Relaxed structures: Cu2TlInSe4

A uniaxial stress strained Cu2TlInSe4 along [001]. Positive strain is tensile. The atoms and the rest of the lattice relaxed, so that the only stress is the imposed one.

Cu2TlInSe4 (I-4), -2.4% uniaxial strain along [001], relaxed in PBE (GPAW):
{"group": "I-4", "cell": {"a": 5.966, "c": 11.644}, "sites": [["Cu", "2a", 0, 0, 0], ["Cu", "2c", 0, 0.5, 0.25], ["In", "2b", 0, 0, 0.5], ["Se", "8g", 0.2127, 0.7428, 0.1219], ["Tl", "2d", 0, 0.5, 0.75]]}

Cu2TlInSe4 (I-4), -1.2% uniaxial strain along [001], relaxed in PBE (GPAW):
{"group": "I-4", "cell": {"a": 5.938, "c": 11.787}, "sites": [["Cu", "2a", 0, 0, 0], ["Cu", "2c", 0, 0.5, 0.25], ["In", "2b", 0, 0, 0.5], ["Se", "8g", 0.2123, 0.7427, 0.1219], ["Tl", "2d", 0, 0.5, 0.75]]}

Cu2TlInSe4 (I-4), +1.2% uniaxial strain along [001], relaxed in PBE (GPAW):
{"group": "I-4", "cell": {"a": 5.883, "c": 12.073}, "sites": [["Cu", "2a", 0, 0, 0], ["Cu", "2c", 0, 0.5, 0.25], ["In", "2b", 0, 0, 0.5], ["Se", "8g", 0.2117, 0.7426, 0.1219], ["Tl", "2d", 0, 0.5, 0.75]]}

Cu2TlInSe4 (I-4), +2.4% uniaxial strain along [001], relaxed in PBE (GPAW):
{"group": "I-4", "cell": {"a": 5.856, "c": 12.216}, "sites": [["Cu", "2a", 0, 0, 0], ["Cu", "2c", 0, 0.5, 0.25], ["In", "2b", 0, 0, 0.5], ["Se", "8g", 0.2113, 0.7425, 0.1219], ["Tl", "2d", 0, 0.5, 0.75]]}

Cu2TlInSe4 (I-4), +2.4% uniaxial strain along [001], other dimensions held, relaxed in PBE (GPAW):
{"group": "I-4", "cell": {"a": 5.91, "c": 12.216}, "sites": [["Cu", "2a", 0, 0, 0], ["Cu", "2c", 0, 0.5, 0.25], ["In", "2b", 0, 0, 0.5], ["Se", "8g", 0.2118, 0.7422, 0.1217], ["Tl", "2d", 0, 0.5, 0.75]]}
